Computed properties of GaGeSe (R-3m)

The starting structure is a calculated one, made by putting other elements into a structure from the Materials Project or the Crystallography Open Database and relaxing it with the learned potential PET-OMat.

Method
HSE06+D3: hybrid DFT (VASP), gave the structure
r2SCAN+D3(BJ): meta-GGA DFT (our DFT code), relaxed for itself
PET-OMat-S+D3(BJ): machine-learned potential, relaxed for itself

Computing times, on virtual CPUs of a shared AMD EPYC server
Method | k-points | One run
HSE06+D3 (VASP) | 4×4×4 | not given
r2SCAN+D3(BJ) (our DFT code) | 8×8×8 | 70 s on 1 CPU
SCAN+rVV10 (VASP) | 8×8×8 | not given
r2SCAN+rVV10 (VASP) | 8×8×8 | not given
HISS (our DFT code) | 4×4×4 | 61 s on 1 CPU
PET-OMat-S+D3(BJ) | n/a | under 1 s on 1 CPU
One run is the wall time to compute the 6-atom cell from scratch, at fixed geometry with those k-points, plus any analysis of its bands, orbitals and charges, which differs between methods. Semilocal runs correct the energies, forces and stresses of HSE06+D3 (VASP) and HISS (our DFT code) for a coarse k-mesh, and a single run's time leaves them out.

HSE06+D3 (VASP): In tests on layered crystals, this functional mostly had a layer's own lattice within 1%, but put the layers 2 to 3% too far apart. The HSE06+D3 k-mesh is coarse, which can put its gap about 0.05 eV off.

Structure
The crystal is trigonal (R-3m). Its primitive cell in extended XYZ format, in Å:
6
Lattice="-3.8726 0 0 1.9363 -3.3538 0 1.9363 1.1179 11.3312" pbc="T T T"
Ga 0 0 8.533
Ga 0 -2.236 2.798
Ge 0 0 6.1
Ge 0 -2.236 5.231
Se -1.936 -1.118 1.707
Se 1.936 -1.118 9.624

Properties
Band gap (eV): HSE06+D3 gives 1.05, r2SCAN+D3(BJ) gives 0.68
Formation energy (eV/atom): r2SCAN+D3(BJ) gives −0.447, PET-OMat-S+D3(BJ) gives −0.362
Volume per atom (Å³): HSE06+D3 gives 24.53, r2SCAN+D3(BJ) gives 24.06, PET-OMat-S+D3(BJ) gives 24.27
Bulk modulus (GPa): PET-OMat-S+D3(BJ) gives 38
Harmonic-mean electron mass (m_e): r2SCAN+D3(BJ) gives 0.100

In HSE06+D3 the valence edge is mainly Se p and Ge p; the conduction edge is mainly Ga s and Se s. rVV10 in our DFT code disagrees on the band gap, giving 0.00 eV. Local-orbital LDA in the program CP2K disagrees on the band gap, giving 0.08 eV.

Stability
At 0 K, rVV10 in our DFT code finds no imaginary vibration at the zone centre.